Relaxed structures: Cs2ThBr2I4

In Cs2ThBr2I4, every Cs atom was replaced by Li, Na or Rb. Each began in the structure of Cs2ThBr2I4, and the atoms and the lattice relaxed within its symmetry.

Cs2ThBr2I4 (C2/m), relaxed in PBEsol:
{"group": "C2/m", "cell": {"a": 13.815, "b": 8.408, "c": 6.793, "beta": 95.88}, "sites": [["Br", "4i", 0.1579, 0, 0.2892], ["Cs", "4i", 0.1603, 0.5, 0.2744], ["I", "8j", 0.0993, 0.2592, 0.7775], ["Th", "2a", 0, 0, 0]]}

Cs2ThBr2I4 (C2/m), relaxed in r2SCAN+D3(BJ)-ATM+SOC:
{"group": "C2/m", "cell": {"a": 13.963, "b": 8.52, "c": 6.85, "beta": 95.73}, "sites": [["Br", "4i", 0.1573, 0, 0.2884], ["Cs", "4i", 0.1601, 0.5, 0.2778], ["I", "8j", 0.0996, 0.2581, 0.7777], ["Th", "2a", 0, 0, 0]]}

Li2ThBr2I4 (C2/m), unstable to distortion according to a learned potential, relaxed in PBEsol:
{"group": "C2/m", "cell": {"a": 13.344, "b": 8.185, "c": 7.057, "beta": 111.29}, "sites": [["Br", "4i", 0.1901, 0, 0.918], ["I", "8j", 0.0959, 0.2573, 0.3299], ["Li", "4i", 0.22, 0, 0.585], ["Th", "2a", 0, 0, 0]]}

Li2ThBr2I4 (C2/m), unstable to distortion according to a learned potential, relaxed in r2SCAN+D3(BJ)-ATM+SOC:
{"group": "C2/m", "cell": {"a": 13.24, "b": 8.237, "c": 7.124, "beta": 112.13}, "sites": [["Br", "4i", 0.1991, 0, 0.937], ["I", "8j", 0.0929, 0.258, 0.3319], ["Li", "4i", 0.2204, 0, 0.5991], ["Th", "2a", 0, 0, 0]]}

Na2ThBr2I4 (C2/m), unstable to distortion according to a learned potential, relaxed in PBEsol:
{"group": "C2/m", "cell": {"a": 13.304, "b": 8.411, "c": 7.61, "beta": 117.0}, "sites": [["Br", "4i", 0.2147, 0, 0.0169], ["I", "8j", 0.0762, 0.2554, 0.3211], ["Na", "4i", 0.229, 0, 0.6498], ["Th", "2a", 0, 0, 0]]}

Na2ThBr2I4 (C2/m), unstable to distortion according to a learned potential, relaxed in r2SCAN+D3(BJ)-ATM+SOC (doubtful: it relaxed to a cell whose proportions differ from the given one's by over 8%):
{"group": "C2/m", "cell": {"a": 12.193, "b": 8.451, "c": 7.886, "beta": 114.18}, "sites": [["Br", "4i", 0.2344, 0, 0.0125], ["I", "8j", 0.0709, 0.2541, 0.3073], ["Na", "4i", 0.2133, 0, 0.6347], ["Th", "2a", 0, 0, 0]]}

Rb2ThBr2I4 (C2/m), unstable to distortion according to a learned potential, relaxed in PBEsol:
{"group": "C2/m", "cell": {"a": 13.772, "b": 8.349, "c": 8.401, "beta": 127.48}, "sites": [["Br", "4i", 0.2493, 0, 0.3229], ["I", "8j", 0.0415, 0.2567, 0.7882], ["Rb", "4i", 0.2475, 0, 0.7311], ["Th", "2a", 0, 0, 0]]}

Rb2ThBr2I4 (C2/m), unstable to distortion according to a learned potential, relaxed in r2SCAN+D3(BJ)-ATM+SOC:
{"group": "C2/m", "cell": {"a": 13.809, "b": 8.423, "c": 8.507, "beta": 127.69}, "sites": [["Br", "4i", 0.249, 0.5, 0.6766], ["I", "8j", 0.0412, 0.2562, 0.7884], ["Rb", "4i", 0.2484, 0, 0.7281], ["Th", "2a", 0, 0, 0]]}

Rb2ThBr2I4 (C2/m), held on the lattice of Cs2ThBr2I4, relaxed in r2SCAN:
{"group": "C2/m", "cell": {"a": 14.098, "b": 8.593, "c": 6.948, "beta": 96.12}, "sites": [["Br", "4i", 0.1515, 0, 0.2983], ["I", "8j", 0.1037, 0.2581, 0.7923], ["Rb", "4i", 0.1677, 0.5, 0.2708], ["Th", "2a", 0, 0, 0]]}

Rb2ThBr2I4 (C2/m), held on the lattice of Cs2ThBr2I4, relaxed in PBEsol:
{"group": "C2/m", "cell": {"a": 13.815, "b": 8.409, "c": 6.794, "beta": 95.89}, "sites": [["Br", "4i", 0.1537, 0, 0.2994], ["I", "8j", 0.1039, 0.2605, 0.7872], ["Rb", "4i", 0.1666, 0.5, 0.2664], ["Th", "2a", 0, 0, 0]]}

Rb2ThBr2I4 (C2/m), held on the lattice of Cs2ThBr2I4, relaxed in r2SCAN+D3(BJ)-ATM+SOC:
{"group": "C2/m", "cell": {"a": 13.951, "b": 8.519, "c": 6.863, "beta": 95.9}, "sites": [["Br", "4i", 0.1525, 0, 0.3008], ["I", "8j", 0.1044, 0.2597, 0.7889], ["Rb", "4i", 0.164, 0.5, 0.2764], ["Th", "2a", 0, 0, 0]]}
